Computed properties of WSnTe4 (Pmn21)

WSnTe4 was modelled from WSnS4 (Pmn21; itself made from WTe2 by substitution) by replacing S by Te.

The geometry is from rev-vdW-DF2 (VASP, 450 eV cutoff) under symmetry constraints. Single-point runs followed with r2SCAN+rVV10 (VASP).

Computing times, on virtual CPUs of a shared server
Method | k-points | One run
rev-vdW-DF2 (VASP) | 8×4×3 | 3.2 min on 8 CPUs
r2SCAN+rVV10 (VASP) | 8×4×3 | 6.3 min on 6 CPUs
One run is the wall time to compute the 12-atom cell from scratch, at fixed geometry with those k-points, plus any analysis of its bands, orbitals and charges, which differs between methods.

A machine-learned potential finds that this structure, once disturbed, distorts and gains at least 32 meV per atom. The density of states is a broadened average over interpolated bands, and can be 20% or more from the value at the Fermi level itself.

data_WSnTe4
_symmetry_space_group_name_H-M 'Pmn21'
_symmetry_Int_Tables_number 31
_cell_length_a 3.691
_cell_length_b 7.603
_cell_length_c 12.615
_cell_angle_alpha 90
_cell_angle_beta 90
_cell_angle_gamma 90
loop_
_atom_site_label
_atom_site_fract_x
_atom_site_fract_y
_atom_site_fract_z
Te1 0 0.2598 0.3784
Te2 0 0.165 0.8716
Te3 0 0.9325 0.6358
Te4 0 0.6176 0.1448
Sn1 0 0.597 0.499
W1 0 0.8919 0.0157

Method | Formation energy (eV/atom) | Volume per atom (Å³) | Density of states within 0.4 eV of E_F (states/eV per atom)
rev-vdW-DF2 | 0.015 | 29.50 | 0.54
r2SCAN+rVV10 | n/a | n/a | 0.49

It has no band gap in rev-vdW-DF2, and the states at the Fermi level are mainly W d and Te p.